Relaxed structures: Sr3ZrRuO7

In Sr3ZrRuO7, every Ru atom was replaced by Rh, Os or Ir. Each began in the structure of Sr3ZrRuO7, and the atoms and the lattice relaxed within its symmetry.

Sr3ZrRuO7 (I4mm), spin-polarized, unstable to distortion according to a learned potential, relaxed in PBEsol:
{"group": "I4mm", "cell": {"a": 4.015, "c": 20.559}, "sites": [["O", "2a", 0, 0, 0.2004], ["O", "2a", 0, 0, 0.8038], ["O", "2a", 0, 0, 0.9966], ["O", "4b", 0, 0.5, 0.0972], ["O", "4b", 0, 0.5, 0.4025], ["Ru", "2a", 0, 0, 0.9003], ["Sr", "2a", 0, 0, 0.3173], ["Sr", "2a", 0, 0, 0.4951], ["Sr", "2a", 0, 0, 0.6883], ["Zr", "2a", 0, 0, 0.0987]]}
